Monoclinic Sr2Mg2Pt2Si3Ge from first principles

Sr2Mg2Pt2Si3Ge was modelled from SrMgAuSi2 (I-4m2) by replacing 25% of the Si by Ge in an ordered pattern, then replacing Au by Pt.

Method
Our DFT code relaxed the cell in r2SCAN, with our DFT code's soft PAW datasets, plane waves to 500 eV, Gaussian smearing of 0.1 eV. A copy was also relaxed with the hybrid HSE06 (our DFT code), PBEsol (our DFT code) and the machine-learned potential PET-MAD-S 1.6.

Computing times, on virtual CPUs of a shared AMD EPYC server
Method | k-points | One run
r2SCAN (our DFT code) | 6×6×6 | 2.4 min on 1 CPU
PBEsol (our DFT code) | 6×6×6 | 82 s on 1 CPU
r2SCAN (our DFT code, second run) | 6×6×6 | 90 s on 1 CPU
OFR2 (VASP) | 6×6×6 | not given
HSE03 (our DFT code) | 6×6×6 | 95 s on 6 CPUs
HSE06 (our DFT code) | 6×6×6 | 1.8 min on 6 CPUs
PET-MAD-S 1.6 | n/a | under 1 s on 1 CPU
One run is the wall time to compute the 10-atom cell from scratch, at fixed geometry with those k-points, plus any analysis of its bands, orbitals and charges, which differs between methods.

HSE06 tends to make a metal's bands too wide and its moments too large, so a GGA is often nearer to measurement. The density of states is a broadened average over interpolated bands, and can be 20% or more from the value at the Fermi level itself.

Structure
The crystal is monoclinic, C2 (No. 5), with a = 6.018 Å, b = 10.855 Å, c = 6.025 Å, β = 91.2°. Its sites are Mg 4c (0.239, 0.2503, 0.250); Ge 2a (0, 0.3955, 0); Si 2b (0, 0.8856, 1/2), 2b (0, 0.1094, 1/2), 2a (0, 0.6211, 0); Sr 2a (0, 0.9967, 0), 2b (0, 0.5002, 1/2); Pt 4c (0.263, 0.2453, 0.737).

Properties
Property | r2SCAN | HSE06 | PBEsol | PET-MAD-S 1.6
Formation energy (eV/atom) | −0.691 | −0.670 | −0.666 | −0.682
Volume per atom (Å³) | 19.68 | 19.62 | 19.24 | 19.67
Bulk modulus (GPa) | n/a | 83 | 86 | 77
Density of states at E_F (states/eV per atom) | 0.35 | 0.31 | 0.37 | n/a
Shear modulus (GPa) | n/a | 54 | 53 | 47
Debye temperature from elasticity (K) | n/a | 351 | 348 | 329
Highest phonon at Γ (cm⁻¹) | 372 | 384 | 386 | 376

It has no band gap in r2SCAN, and the states at the Fermi level are mainly Si p and Pt d. It has none in HSE03 or HSE06 either. With 8×9×9 k-points in place of 6×6×6, r2SCAN gives a density of states at E_F of 0.31 states/eV per atom.

Stability
At 0 K, r2SCAN finds no imaginary vibration at the zone centre.